Computed properties of SrAg2SnS3Se (P21)

This crystal was derived from SrAg2SnS3Se (P1) by rearranging the S and Se atoms into a pattern of space group P21.

Structure relaxed by r2SCAN in the program VASP. Also run on that structure: G0W0@r2SCAN (VASP).

Computing times, on virtual CPUs of a shared Intel Xeon server
Method | k-points | One run
r2SCAN (VASP) | 4×4×3 | 3.5 min on 4 CPUs
mBJ (VASP) | 4×4×3 | 8.2 min on 2 CPUs
HSE06 (VASP) | 2×2×2 | 3.9 min on 16 CPUs
MN15 (VASP) | 2×2×2 | 4 min on 16 CPUs
G0W0@r2SCAN (VASP) | 2×2×2 | 92 min on 16 CPUs
evGW0@r2SCAN (VASP) | 2×1×1 | 11 min on 16 CPUs
One run is the wall time to compute the 16-atom cell from scratch, at fixed geometry with those k-points, plus any analysis of its bands, orbitals and charges, which differs between methods.

The G0W0@r2SCAN gap is rough, as its basis and k-mesh aren't fully converged. The formation energy's elemental references include the S8 molecule. Optical values are for the mean permittivity over polarisations, from direct transitions, broadened by 0.1 eV or more, and lack excitons, local fields and phonons. They have a k-mesh of their own (6×6×4), which can leave them a few per cent off. For G0W0@r2SCAN they come from the transitions of r2SCAN, all moved by the difference between the direct gaps, which can jump by a few tenths of an eV where that gap changes its k-point or its bands. The onset of absorption is not the band gap. In tests on known crystals, it was typically 23% too low in PBEsol and 8% too low in r2SCAN.

The crystal is monoclinic (P21). Its primitive cell in fractional coordinates:
a, b, c = 6.959, 7.221, 7.911 Å; α, β, γ = 90°, 90.13°, 90°
S 0.3099 0.1907 0.9847
S 0.8119 0.6896 0.4959
S 0.3057 0.8123 0.6325
S 0.2198 0.3123 0.4934
S 0.2156 0.6907 0.1412
S 0.7136 0.1896 0.63
Se 0.8115 0.2917 0.1369
Se 0.714 0.7917 0.989
Sr 0.0238 0.4943 0.8092
Sr 0.5018 0.9943 0.3168
Ag 0.0244 0.9868 0.9992
Ag 0.5166 0.5004 0.5035
Ag 0.009 0.0004 0.6225
Ag 0.5011 0.4868 0.1268
Sn 0.5113 0.0023 0.8069
Sn 0.0143 0.5023 0.3191

Method | Band gap (eV) | Formation energy (eV/atom) | Volume per atom (Å³) | Onset of strong absorption (10 per μm), in eV
r2SCAN | 0.51 | −0.862 | 24.85 | 2.39
G0W0@r2SCAN | 1.11 | n/a | n/a | 2.88

In r2SCAN the gap is direct in this ordered cell; the valence edge is mainly Ag d and S p. The self-consistent evGW0@r2SCAN in the program VASP gives a band gap of 1.10 eV. MN15 typically makes a semiconductor's gap 1.1 eV too wide. The hybrid MN15 in the program VASP disagrees on the band gap, giving 2.57 eV. LDA in the program GPAW disagrees on the band gap, giving 0.03 eV.

At 0 K, the machine-learned potential SevenNet-0 finds no imaginary vibration at the zone centre.